Relaxed structures: AlBAs2

One point defect at a time was put into AlBAs2: Al vacancy (site 2 of 2); B-on-As antisite (site 1 of 3); As vacancy (site 3 of 3). The perfect cell has 32 atoms. Its lattice was held, and the atoms relaxed.

AlBAs2 (I212121), relaxed in r2SCAN (VASP):
{"group": "I2_12_12_1", "cell": {"a": 5.247, "b": 5.36, "c": 20.45}, "sites": [["Al", "4c", 0, 0.25, 0.1909], ["Al", "4c", 0, 0.25, 0.9338], ["As", "4a", 0.1913, 0.5, 0.75], ["As", "4b", 0.25, 0.4678, 0.5], ["As", "8d", 0.2363, 0.0462, 0.3743], ["B", "4c", 0, 0.25, 0.4397], ["B", "4c", 0, 0.25, 0.6854]]}

A neutral Al vacancy (site 2 of 2) in AlBAs2 (I212121), 32-atom cell, relaxed in r2SCAN (VASP):
31
Lattice="-5.2474 5.3605 0 -5.2474 -5.3605 0 2.6237 2.6802 10.225" pbc="T T T"
As -3.902 -2.56 0.048
As -1.345 -0.12 0.048
B -5.248 -1.36 1.199
B -5.247 4.041 1.199
Al -7.712 1.294 1.258
Al -2.783 1.386 1.258
As -6.554 -2.439 2.509
As -3.941 5.119 2.509
As -4.031 -0.254 2.577
As -6.464 2.934 2.577
B -2.624 -1.34 3.804
Al 0 1.34 3.832
B -2.624 4.02 3.788
Al -5.247 1.34 3.939
As -3.69 -2.663 5.127
As -6.895 0.01 5.143
As -1.557 -0.017 5.127
As -3.6 2.67 5.143
Al -5.361 -1.379 6.415
Al -5.134 4.059 6.415
B -2.598 1.295 6.465
B -7.897 1.385 6.465
As -4.026 0.204 7.64
As -6.469 2.477 7.64
As -1.314 2.346 7.808
As -3.933 5.695 7.808
Al -2.624 -1.34 8.887
B -5.247 1.34 8.949
B 0 1.34 9.098
As -3.772 2.477 10.036
As -1.476 5.564 10.036

A neutral Al vacancy (site 2 of 2) in AlBAs2 (I212121), 32-atom cell, relaxed in PBEsol (VASP):
31
Lattice="-5.242 5.3644 0 -5.242 -5.3644 0 2.621 2.6822 10.1598" pbc="T T T"
As -3.891 -2.566 0.05
As -1.351 -0.116 0.05
B -5.236 -1.368 1.181
B -5.249 4.05 1.181
Al -7.678 1.287 1.252
Al -2.806 1.395 1.252
As -6.548 -2.425 2.48
As -3.936 5.107 2.48
As -4.035 -0.274 2.569
As -6.449 2.956 2.569
B -2.621 -1.341 3.784
Al 0 1.341 3.803
B -2.621 4.023 3.752
Al -5.242 1.341 3.93
As -3.676 -2.667 5.104
As -6.915 0.011 5.107
As -1.566 -0.015 5.104
As -3.569 2.671 5.107
Al -5.379 -1.393 6.376
B -2.594 1.3 6.432
B -7.89 1.382 6.432
Al -5.105 4.075 6.376
As -4.035 0.215 7.578
As -6.449 2.467 7.578
As -1.352 2.353 7.802
As -3.89 5.694 7.802
Al -2.621 -1.341 8.811
B -5.242 1.341 8.896
B 0 1.341 9.044
As -3.735 2.475 9.94
As -1.508 5.572 9.94

A neutral B-on-As antisite (site 1 of 3) in AlBAs2 (I212121), 32-atom cell, spin-polarized, relaxed in r2SCAN (VASP):
32
Lattice="-5.2474 5.3605 0 -5.2474 -5.3605 0 2.6237 2.6802 10.225" pbc="T T T"
As -6.579 -0.177 0.017
As -1.282 -0.181 0.042
As -3.995 -2.494 0.055
As -3.822 2.842 0.088
B -5.203 3.997 1.245
Al -7.892 1.344 1.349
B -5.411 -1.429 1.379
Al -2.403 1.383 1.562
B -6.529 -2.151 2.521
As -4.006 -0.243 2.591
As -6.481 2.909 2.57
As -4.011 5.122 2.57
Al -0.238 1.42 3.628
B -2.457 3.932 3.644
B -2.647 -1.357 3.792
Al -5.227 1.351 3.93
As -3.751 -2.694 5.009
As -6.876 -0.007 5.079
As -1.605 -0.003 5.092
As -3.56 2.697 5.077
Al -5.266 -1.329 6.314
Al -5.203 4.011 6.302
B -7.958 1.299 6.38
B -2.618 1.328 6.421
As -6.522 2.421 7.597
As -3.997 0.238 7.652
As -1.222 2.417 7.663
As -3.991 5.578 7.726
Al -2.612 -1.35 8.88
Al -2.557 3.986 8.947
B -5.246 1.332 8.984
B -0.02 1.332 9.046

A neutral B-on-As antisite (site 1 of 3) in AlBAs2 (I212121), 32-atom cell, spin-polarized, relaxed in PBEsol (VASP):
32
Lattice="-5.242 5.3644 0 -5.242 -5.3644 0 2.621 2.6822 10.1598" pbc="T T T"
As -6.573 -0.188 0.019
As -3.992 -2.491 0.059
As -1.286 -0.183 0.051
As -3.819 2.852 0.089
B -5.199 4 1.231
B -5.404 -1.442 1.355
Al -7.884 1.34 1.363
Al -2.395 1.405 1.581
B -6.515 -2.147 2.499
As -4.017 -0.262 2.573
As -6.464 2.926 2.56
As -4.016 5.107 2.572
Al -0.245 1.454 3.595
B -2.453 3.927 3.606
B -2.64 -1.356 3.758
Al -5.22 1.349 3.927
As -3.723 -2.699 4.976
As -6.901 -0.012 5.042
As -3.523 2.7 5.044
As -1.618 0.005 5.052
Al -5.196 4.014 6.242
Al -5.26 -1.327 6.258
B -7.959 1.3 6.345
B -2.61 1.327 6.389
As -6.51 2.401 7.534
As -3.999 0.256 7.599
As -1.206 2.4 7.61
As -3.998 5.596 7.684
Al -2.609 -1.354 8.808
B -5.244 1.334 8.932
Al -2.552 3.986 8.878
B -0.02 1.332 9.006

A neutral As vacancy (site 3 of 3) in AlBAs2 (I212121), 32-atom cell, spin-polarized, relaxed in r2SCAN (VASP):
31
Lattice="-5.2474 5.3605 0 -5.2474 -5.3605 0 2.6237 2.6802 10.225" pbc="T T T"
As -6.558 -0.159 0
As -3.875 2.841 0.024
Al -2.242 1.239 0.998
B -5.206 -1.299 1.233
Al -7.848 1.376 1.319
B -4.925 3.832 1.473
As -3.822 -0.179 2.4
As -6.463 -2.427 2.54
As -6.454 2.966 2.523
As -3.903 5.134 2.643
B -2.58 -1.298 3.765
Al -5.175 1.327 3.79
Al 0.006 1.359 3.902
B -2.566 4.027 3.86
As -3.611 -2.646 5.081
As -6.792 0.03 5.128
As -1.633 0.037 5.119
As -3.708 2.71 5.12
Al -5.226 -1.342 6.346
B -2.733 1.334 6.4
B -7.867 1.39 6.431
Al -5.351 4.021 6.411
As -1.354 2.443 7.58
As -4.039 0.241 7.723
As -4.03 5.642 7.662
As -6.666 2.506 7.825
B -0.321 1.137 8.732
Al -2.646 4.058 8.9
B -5.292 1.379 8.998
Al -3.003 -1.456 9.25
As -1.369 0.158 10.199

A neutral As vacancy (site 3 of 3) in AlBAs2 (I212121), 32-atom cell, spin-polarized, relaxed in PBEsol (VASP):
31
Lattice="-5.242 5.3644 0 -5.242 -5.3644 0 2.621 2.6822 10.1598" pbc="T T T"
As -6.551 -0.165 0
As -3.862 2.844 0.03
Al -2.232 1.201 0.99
B -5.21 -1.306 1.216
Al -7.845 1.38 1.324
B -4.929 3.852 1.446
As -3.829 -0.196 2.379
As -6.464 -2.422 2.519
As -6.45 2.999 2.499
As -3.908 5.131 2.637
B -2.58 -1.294 3.734
Al -5.173 1.336 3.76
B -2.562 4.023 3.832
Al 0.001 1.368 3.895
As -3.579 -2.645 5.046
As -6.8 0.034 5.091
As -1.658 0.043 5.088
As -3.692 2.717 5.091
Al -5.213 -1.34 6.295
B -2.741 1.329 6.368
B -7.849 1.393 6.391
Al -5.347 4.034 6.37
As -1.349 2.434 7.521
As -4.02 5.675 7.611
As -4.029 0.244 7.688
As -6.644 2.491 7.781
B -0.31 1.152 8.688
Al -2.639 4.065 8.828
B -5.277 1.375 8.952
Al -3.005 -1.501 9.199
As -1.376 0.159 10.127
